Relaxed structures: MgSc2In

In MgSc2In, every Mg atom was replaced by Li, Al or Zn. Each began in the structure of MgSc2In, and the atoms and the lattice relaxed within its symmetry.

MgSc2In (Cmcm), relaxed in optB88-vdW (VASP):
{"group": "Cmcm", "cell": {"a": 6.7, "b": 10.417, "c": 5.077}, "sites": [["In", "4c", 0, 0.1555, 0.25], ["Mg", "4c", 0, 0.3598, 0.75], ["Sc", "8g", 0.2446, 0.103, 0.75]]}

MgSc2In (Cmcm), relaxed in MS0 (VASP):
{"group": "Cmcm", "cell": {"a": 6.747, "b": 10.441, "c": 5.118}, "sites": [["In", "4c", 0, 0.1531, 0.25], ["Mg", "4c", 0, 0.3615, 0.75], ["Sc", "8g", 0.2449, 0.1051, 0.75]]}

MgSc2In (Cmcm), relaxed in r2SCAN+rVV10+SOC (our DFT code):
{"group": "Cmcm", "cell": {"a": 6.731, "b": 10.385, "c": 5.077}, "sites": [["In", "4c", 0, 0.1541, 0.25], ["Mg", "4c", 0, 0.3607, 0.75], ["Sc", "8g", 0.2443, 0.1048, 0.75]]}

MgSc2In (Cmcm), relaxed in HSEsol (our DFT code):
{"group": "Cmcm", "cell": {"a": 6.674, "b": 10.343, "c": 5.053}, "sites": [["In", "4c", 0, 0.1541, 0.25], ["Mg", "4c", 0, 0.36, 0.75], ["Sc", "8g", 0.2455, 0.104, 0.75]]}

LiSc2In (Cmcm), relaxed in PBEsol (our DFT code):
{"group": "Cmcm", "cell": {"a": 6.639, "b": 10.272, "c": 4.908}, "sites": [["In", "4c", 0, 0.1563, 0.25], ["Li", "4c", 0, 0.3476, 0.75], ["Sc", "8g", 0.2497, 0.3967, 0.25]]}

LiSc2In (Cmcm), relaxed in r2SCAN+rVV10+SOC (our DFT code):
{"group": "Cmcm", "cell": {"a": 6.653, "b": 10.376, "c": 4.947}, "sites": [["In", "4c", 0, 0.1576, 0.25], ["Li", "4c", 0, 0.347, 0.75], ["Sc", "8g", 0.249, 0.3981, 0.25]]}

LiSc2In (Cmcm), relaxed in HSEsol (our DFT code):
{"group": "Cmcm", "cell": {"a": 6.578, "b": 10.286, "c": 4.96}, "sites": [["In", "4c", 0, 0.1561, 0.25], ["Li", "4c", 0, 0.3498, 0.75], ["Sc", "8g", 0.2455, 0.3993, 0.25]]}

LiSc2In (Cmcm), relaxed in HSE06 (our DFT code):
{"group": "Cmcm", "cell": {"a": 6.641, "b": 10.379, "c": 5.009}, "sites": [["In", "4c", 0, 0.1559, 0.25], ["Li", "4c", 0, 0.3504, 0.75], ["Sc", "8g", 0.245, 0.3993, 0.25]]}

AlSc2In (Cmcm), relaxed in PBEsol (our DFT code) (doubtful: two programs disagree under PBEsol):
{"group": "Cmcm", "cell": {"a": 6.826, "b": 9.751, "c": 4.867}, "sites": [["Al", "4c", 0, 0.3719, 0.75], ["In", "4c", 0, 0.1266, 0.25], ["Sc", "8g", 0.2438, 0.3773, 0.25]]}

AlSc2In (Cmcm), relaxed in r2SCAN+rVV10+SOC (our DFT code):
{"group": "Cmcm", "cell": {"a": 6.607, "b": 10.091, "c": 4.938}, "sites": [["Al", "4c", 0, 0.3532, 0.75], ["In", "4c", 0, 0.146, 0.25], ["Sc", "8g", 0.2443, 0.3947, 0.25]]}

AlSc2In (Cmcm), relaxed in HSEsol (our DFT code):
{"group": "Cmcm", "cell": {"a": 6.463, "b": 10.167, "c": 4.928}, "sites": [["Al", "4c", 0, 0.3491, 0.75], ["In", "4c", 0, 0.1513, 0.25], ["Sc", "8g", 0.2453, 0.3995, 0.25]]}

AlSc2In (Cmcm), relaxed in HSE06 (our DFT code):
{"group": "Cmcm", "cell": {"a": 6.524, "b": 10.262, "c": 4.976}, "sites": [["Al", "4c", 0, 0.349, 0.75], ["In", "4c", 0, 0.1508, 0.25], ["Sc", "8g", 0.2444, 0.3994, 0.25]]}

ZnSc2In (Cmcm), relaxed in PBEsol (our DFT code):
{"group": "Cmcm", "cell": {"a": 6.836, "b": 9.676, "c": 4.809}, "sites": [["In", "4c", 0, 0.1272, 0.25], ["Sc", "8g", 0.2374, 0.3789, 0.25], ["Zn", "4c", 0, 0.3703, 0.75]]}

ZnSc2In (Cmcm), relaxed in optB88-vdW (VASP):
{"group": "Cmcm", "cell": {"a": 6.898, "b": 9.774, "c": 4.858}, "sites": [["In", "4c", 0, 0.1274, 0.25], ["Sc", "8g", 0.2373, 0.3787, 0.25], ["Zn", "4c", 0, 0.3716, 0.75]]}

ZnSc2In (Cmcm), relaxed in r2SCAN+rVV10+SOC (our DFT code):
{"group": "Cmcm", "cell": {"a": 6.868, "b": 9.732, "c": 4.839}, "sites": [["In", "4c", 0, 0.1276, 0.25], ["Sc", "8g", 0.2379, 0.3787, 0.25], ["Zn", "4c", 0, 0.3711, 0.75]]}

ZnSc2In (Cmcm), relaxed in HSEsol (our DFT code):
{"group": "Cmcm", "cell": {"a": 6.846, "b": 9.686, "c": 4.828}, "sites": [["In", "4c", 0, 0.1285, 0.25], ["Sc", "8g", 0.2389, 0.3787, 0.25], ["Zn", "4c", 0, 0.3726, 0.75]]}

ZnSc2In (Cmcm), relaxed in HSE06 (our DFT code):
{"group": "Cmcm", "cell": {"a": 6.921, "b": 9.791, "c": 4.881}, "sites": [["In", "4c", 0, 0.1286, 0.25], ["Sc", "8g", 0.2391, 0.3787, 0.25], ["Zn", "4c", 0, 0.373, 0.75]]}

AlSc2In (Cmcm), held on the lattice of MgSc2In, relaxed in r2SCAN (our DFT code):
{"group": "Cmcm", "cell": {"a": 6.753, "b": 10.422, "c": 5.094}, "sites": [["Al", "4c", 0, 0.3537, 0.75], ["In", "4c", 0, 0.1456, 0.25], ["Sc", "8g", 0.2437, 0.3948, 0.25]]}

AlSc2In (Cmcm), held on the lattice of MgSc2In, relaxed in PBEsol (our DFT code):
{"group": "Cmcm", "cell": {"a": 6.677, "b": 10.332, "c": 5.046}, "sites": [["Al", "4c", 0, 0.3539, 0.75], ["In", "4c", 0, 0.1456, 0.25], ["Sc", "8g", 0.2441, 0.395, 0.25]]}

AlSc2In (Cmcm), held on the lattice of MgSc2In, relaxed in r2SCAN+rVV10+SOC (our DFT code):
{"group": "Cmcm", "cell": {"a": 6.731, "b": 10.386, "c": 5.077}, "sites": [["Al", "4c", 0, 0.3536, 0.75], ["In", "4c", 0, 0.1458, 0.25], ["Sc", "8g", 0.2441, 0.3948, 0.25]]}

AlSc2In (Cmcm), held on the lattice of MgSc2In, relaxed in HSEsol (our DFT code):
{"group": "Cmcm", "cell": {"a": 6.673, "b": 10.344, "c": 5.054}, "sites": [["Al", "4c", 0, 0.3526, 0.75], ["In", "4c", 0, 0.1477, 0.25], ["Sc", "8g", 0.2449, 0.3964, 0.25]]}

AlSc2In (Cmcm), held on the lattice of MgSc2In, relaxed in HSE06 (our DFT code):
{"group": "Cmcm", "cell": {"a": 6.732, "b": 10.444, "c": 5.103}, "sites": [["Al", "4c", 0, 0.3525, 0.75], ["In", "4c", 0, 0.147, 0.25], ["Sc", "8g", 0.2439, 0.3963, 0.25]]}
